Relaxed structures: Sr7CaP4

In Sr7CaP4, every P atom was replaced by N or As. Each began in the structure of Sr7CaP4, and the atoms and the lattice relaxed within its symmetry.

Sr7CaP4 (R3m), relaxed in r2SCAN (our DFT code):
{"group": "R3m", "cell": {"a": 8.857, "c": 22.22}, "sites": [["Ca", "3a", 0, 0, 0.2722], ["P", "3a", 0, 0, 0.0006], ["P", "9b", 0.0039, 0.502, 0.9984], ["Sr", "3a", 0, 0, 0.7346], ["Sr", "9b", 0.0004, 0.5002, 0.7375], ["Sr", "9b", 0.168, 0.336, 0.595]]}

Sr7CaP4 (R3m), relaxed in PBEsol (our DFT code):
{"group": "R3m", "cell": {"a": 8.722, "c": 21.753}, "sites": [["Ca", "3a", 0, 0, 0.2705], ["P", "3a", 0, 0, 0.0005], ["P", "9b", 0.0037, 0.5019, 0.9984], ["Sr", "3a", 0, 0, 0.736], ["Sr", "9b", 0.0005, 0.5002, 0.7389], ["Sr", "9b", 0.1679, 0.3358, 0.5936]]}

Sr7CaP4 (R3m), relaxed in optB88-vdW (VASP):
{"group": "R3m", "cell": {"a": 8.798, "c": 21.62}, "sites": [["Ca", "3a", 0, 0, 0.2701], ["P", "3a", 0, 0, 0.001], ["P", "9b", 0.0043, 0.5021, 0.9981], ["Sr", "3a", 0, 0, 0.7367], ["Sr", "9b", 0.0002, 0.5001, 0.7401], ["Sr", "9b", 0.1682, 0.3364, 0.5926]]}

Sr7CaP4 (R3m), relaxed in r2SCAN+SOC (our DFT code):
{"group": "R3m", "cell": {"a": 8.856, "c": 22.222}, "sites": [["Ca", "3a", 0, 0, 0.2722], ["P", "3a", 0, 0, 0.0006], ["P", "9b", 0.0039, 0.502, 0.9984], ["Sr", "3a", 0, 0, 0.7346], ["Sr", "9b", 0.0004, 0.5002, 0.7375], ["Sr", "9b", 0.168, 0.336, 0.595]]}

Sr7CaP4 (R3m), relaxed in HISS (our DFT code):
{"group": "R3m", "cell": {"a": 8.859, "c": 22.365}, "sites": [["Ca", "3a", 0, 0, 0.727], ["P", "3a", 0, 0, 0.9995], ["P", "9b", 0.1684, 0.3368, 0.3348], ["Sr", "3a", 0, 0, 0.2663], ["Sr", "9b", 0.0025, 0.5012, 0.7373], ["Sr", "9b", 0.1669, 0.3338, 0.597]]}

Sr7CaP4 (R3m), relaxed in HSE06 (our DFT code):
{"group": "R3m", "cell": {"a": 8.849, "c": 22.235}, "sites": [["Ca", "3a", 0, 0, 0.2723], ["P", "3a", 0, 0, 0.0006], ["P", "9b", 0.0036, 0.5018, 0.9984], ["Sr", "3a", 0, 0, 0.7344], ["Sr", "9b", 0.0004, 0.5002, 0.7371], ["Sr", "9b", 0.168, 0.3359, 0.5953]]}

Sr7CaP4 (R3m), relaxed in WC (SIESTA):
{"group": "R3m", "cell": {"a": 8.695, "c": 21.019}, "sites": [["Ca", "3a", 0, 0, 0.2671], ["P", "3a", 0, 0, 0.001], ["P", "9b", 0.0041, 0.5021, 0.9981], ["Sr", "3a", 0, 0, 0.7386], ["Sr", "9b", 0.0007, 0.5003, 0.7424], ["Sr", "9b", 0.1685, 0.3369, 0.5906]]}

Sr7CaN4 (R3m), relaxed in PBEsol (our DFT code):
{"group": "R3m", "cell": {"a": 7.521, "c": 20.488}, "sites": [["Ca", "3a", 0, 0, 0.7242], ["N", "3a", 0, 0, 0.0004], ["N", "9b", 0.1693, 0.3385, 0.3343], ["Sr", "3a", 0, 0, 0.269], ["Sr", "9b", 0.0019, 0.501, 0.7345], ["Sr", "9b", 0.1675, 0.335, 0.6]]}

Sr7CaN4 (R3m), relaxed in r2SCAN+SOC (our DFT code):
{"group": "R3m", "cell": {"a": 7.607, "c": 20.86}, "sites": [["Ca", "3a", 0, 0, 0.2771], ["N", "3a", 0, 0, 0.9997], ["N", "9b", 0.0054, 0.5027, 0.999], ["Sr", "3a", 0, 0, 0.7299], ["Sr", "9b", 0.0017, 0.5009, 0.7323], ["Sr", "9b", 0.1677, 0.3354, 0.5998]]}

Sr7CaN4 (R3m), relaxed in HISS (our DFT code):
{"group": "R3m", "cell": {"a": 7.594, "c": 20.951}, "sites": [["Ca", "3a", 0, 0, 0.7222], ["N", "3a", 0, 0, 0.0003], ["N", "9b", 0.1691, 0.3383, 0.3343], ["Sr", "3a", 0, 0, 0.271], ["Sr", "9b", 0.0019, 0.501, 0.7325], ["Sr", "9b", 0.1675, 0.335, 0.6021]]}

Sr7CaN4 (R3m), relaxed in HSE06 (our DFT code):
{"group": "R3m", "cell": {"a": 7.605, "c": 20.883}, "sites": [["Ca", "3a", 0, 0, 0.7227], ["N", "3a", 0, 0, 0.0003], ["N", "9b", 0.1692, 0.3383, 0.3343], ["Sr", "3a", 0, 0, 0.2704], ["Sr", "9b", 0.002, 0.501, 0.733], ["Sr", "9b", 0.1675, 0.335, 0.6015]]}

Sr7CaN4 (R3m), relaxed in WC (SIESTA):
{"group": "R3m", "cell": {"a": 7.497, "c": 20.176}, "sites": [["Ca", "3a", 0, 0, 0.7258], ["N", "3a", 0, 0, 0.0002], ["N", "9b", 0.1693, 0.3385, 0.3344], ["Sr", "3a", 0, 0, 0.2676], ["Sr", "9b", 0.0022, 0.5011, 0.7359], ["Sr", "9b", 0.1675, 0.3349, 0.5984]]}

Sr7CaAs4 (R3m), relaxed in PBEsol (our DFT code):
{"group": "R3m", "cell": {"a": 8.934, "c": 21.831}, "sites": [["As", "3a", 0, 0, 0.0009], ["As", "9b", 0.0037, 0.5018, 0.9982], ["Ca", "3a", 0, 0, 0.2693], ["Sr", "3a", 0, 0, 0.7371], ["Sr", "9b", 0.1667, 0.3333, 0.0736], ["Sr", "9b", 0.1682, 0.3364, 0.5925]]}

Sr7CaAs4 (R3m), relaxed in optB88-vdW (VASP):
{"group": "R3m", "cell": {"a": 9.024, "c": 21.688}, "sites": [["As", "3a", 0, 0, 0.0019], ["As", "9b", 0.0043, 0.5021, 0.9977], ["Ca", "3a", 0, 0, 0.2686], ["Sr", "3a", 0, 0, 0.7378], ["Sr", "9b", 0.1671, 0.3342, 0.0749], ["Sr", "9b", 0.1687, 0.3375, 0.5914]]}

Sr7CaAs4 (R3m), relaxed in r2SCAN+SOC (our DFT code):
{"group": "R3m", "cell": {"a": 9.061, "c": 22.333}, "sites": [["As", "3a", 0, 0, 0.999], ["As", "9b", 0.1686, 0.3371, 0.3352], ["Ca", "3a", 0, 0, 0.7288], ["Sr", "3a", 0, 0, 0.2645], ["Sr", "9b", 0, 0.5, 0.2614], ["Sr", "9b", 0.0031, 0.5016, 0.7393]]}

Sr7CaAs4 (R3m), relaxed in HISS (our DFT code):
{"group": "R3m", "cell": {"a": 9.077, "c": 22.516}, "sites": [["As", "3a", 0, 0, 0.9993], ["As", "9b", 0.1683, 0.3367, 0.335], ["Ca", "3a", 0, 0, 0.728], ["Sr", "3a", 0, 0, 0.2653], ["Sr", "9b", 0.0027, 0.5014, 0.7383], ["Sr", "9b", 0.1668, 0.3335, 0.5959]]}

Sr7CaAs4 (R3m), relaxed in HSE06 (our DFT code):
{"group": "R3m", "cell": {"a": 9.07, "c": 22.37}, "sites": [["As", "3a", 0, 0, 0.999], ["As", "9b", 0.1684, 0.3368, 0.3351], ["Ca", "3a", 0, 0, 0.7288], ["Sr", "3a", 0, 0, 0.2646], ["Sr", "9b", 0.0001, 0.5, 0.2617], ["Sr", "9b", 0.0031, 0.5015, 0.7391]]}

Sr7CaAs4 (R3m), relaxed in WC (SIESTA):
{"group": "R3m", "cell": {"a": 8.924, "c": 20.957}, "sites": [["As", "3a", 0, 0, 0.0019], ["As", "9b", 0.0043, 0.5021, 0.9977], ["Ca", "3a", 0, 0, 0.2653], ["Sr", "3a", 0, 0, 0.7399], ["Sr", "9b", 0.1667, 0.3334, 0.0775], ["Sr", "9b", 0.169, 0.338, 0.5891]]}

Sr7CaAs4 (R3m), held on the lattice of Sr7CaP4, relaxed in r2SCAN (our DFT code):
{"group": "R3m", "cell": {"a": 8.856, "c": 22.221}, "sites": [["As", "3a", 0, 0, 0.9992], ["As", "9b", 0.1684, 0.3369, 0.3351], ["Ca", "3a", 0, 0, 0.7306], ["Sr", "3a", 0, 0, 0.263], ["Sr", "9b", 0.0028, 0.5014, 0.7408], ["Sr", "9b", 0.1668, 0.3335, 0.5932]]}

Sr7CaAs4 (R3m), held on the lattice of Sr7CaP4, relaxed in PBEsol (our DFT code):
{"group": "R3m", "cell": {"a": 8.722, "c": 21.748}, "sites": [["As", "3a", 0, 0, 0.0007], ["As", "9b", 0.0034, 0.5017, 0.9983], ["Ca", "3a", 0, 0, 0.2674], ["Sr", "3a", 0, 0, 0.7387], ["Sr", "9b", 0.0003, 0.5001, 0.7418], ["Sr", "9b", 0.168, 0.336, 0.5909]]}

Sr7CaAs4 (R3m), held on the lattice of Sr7CaP4, relaxed in r2SCAN+SOC (our DFT code):
{"group": "R3m", "cell": {"a": 8.856, "c": 22.222}, "sites": [["As", "3a", 0, 0, 0.0008], ["As", "9b", 0.0035, 0.5018, 0.9983], ["Ca", "3a", 0, 0, 0.2694], ["Sr", "3a", 0, 0, 0.737], ["Sr", "9b", 0.0002, 0.5001, 0.7401], ["Sr", "9b", 0.1681, 0.3361, 0.5925]]}

Sr7CaAs4 (R3m), held on the lattice of Sr7CaP4, relaxed in HISS (our DFT code):
{"group": "R3m", "cell": {"a": 8.858, "c": 22.368}, "sites": [["As", "3a", 0, 0, 0.9994], ["As", "9b", 0.1682, 0.3363, 0.3349], ["Ca", "3a", 0, 0, 0.7299], ["Sr", "3a", 0, 0, 0.2637], ["Sr", "9b", 0.0026, 0.5013, 0.7399], ["Sr", "9b", 0.1668, 0.3336, 0.5942]]}

Sr7CaAs4 (R3m), held on the lattice of Sr7CaP4, relaxed in HSE06 (our DFT code):
{"group": "R3m", "cell": {"a": 8.849, "c": 22.235}, "sites": [["As", "3a", 0, 0, 0.0007], ["As", "9b", 0.0031, 0.5016, 0.9984], ["Ca", "3a", 0, 0, 0.2693], ["Sr", "3a", 0, 0, 0.7371], ["Sr", "9b", 0.0002, 0.5001, 0.74], ["Sr", "9b", 0.168, 0.3361, 0.5926]]}

Sr7CaAs4 (R3m), held on the lattice of Sr7CaP4, relaxed in WC (SIESTA):
{"group": "R3m", "cell": {"a": 8.695, "c": 21.017}, "sites": [["As", "3a", 0, 0, 0.001], ["As", "9b", 0.0039, 0.5019, 0.9981], ["Ca", "3a", 0, 0, 0.264], ["Sr", "3a", 0, 0, 0.7412], ["Sr", "9b", 0.0008, 0.5004, 0.7452], ["Sr", "9b", 0.1684, 0.3368, 0.5879]]}
